Crystal record: PdAu2Sn2 (C2/c)

The starting structure is a calculated one from the Alexandria database (agm005829791).

The geometry is from r2SCAN (our DFT code, 500 eV cutoff) under symmetry constraints. Values from PBEsol (our DFT code) and the machine-learned potential PET-OMat-S follow a separate relaxation.

Computing times, on virtual CPUs of a shared AMD EPYC server
Method | k-points | One run
r2SCAN (our DFT code) | 6×6×5 | 2 min on 1 CPU
r2SCAN (VASP) | 6×6×5 | not given
PBEsol (our DFT code) | 6×6×5 | 87 s on 1 CPU
HSE06 (our DFT code) | 6×6×5 | 2.9 min on 8 CPUs
HISS (our DFT code) | 6×6×5 | 98 s on 8 CPUs
PET-OMat-S | n/a | under 1 s on 1 CPU
One run is the wall time to compute the 10-atom cell from scratch, at fixed geometry with those k-points, plus any analysis of its bands, orbitals and charges, which differs between methods.

The density of states is a broadened average over interpolated bands, and can be 20% or more from the value at the Fermi level itself.

data_PdAu2Sn2
_symmetry_space_group_name_H-M 'C2/c'
_symmetry_Int_Tables_number 15
_cell_length_a 9.057
_cell_length_b 6.733
_cell_length_c 6.991
_cell_angle_alpha 90
_cell_angle_beta 110.62
_cell_angle_gamma 90
loop_
_atom_site_label
_atom_site_fract_x
_atom_site_fract_y
_atom_site_fract_z
Pd1 0 0.2244 0.25
Sn1 0.1585 0.0979 0.6526
Au1 0.3865 0.1141 0.051

Property | r2SCAN | PBEsol | PET-OMat-S
Formation energy (eV/atom) | −0.177 | −0.258 | −0.242
Volume per atom (Å³) | 19.95 | 19.40 | 20.52
Bulk modulus (GPa) | n/a | 115 | 91
Density of states at E_F (states/eV per atom) | 0.34 | 0.35 | n/a
Shear modulus (GPa) | n/a | 22 | 17
Debye temperature from elasticity (K) | n/a | 167 | 148
Highest phonon at Γ (cm⁻¹) | n/a | 159 | 145

It has no band gap in r2SCAN. It has none in HSE06 or HISS either. With 8×8×7 k-points in place of 6×6×5, r2SCAN gives a density of states at E_F of 0.31 states/eV per atom.

At 0 K, PBEsol finds no imaginary vibration at the zone centre.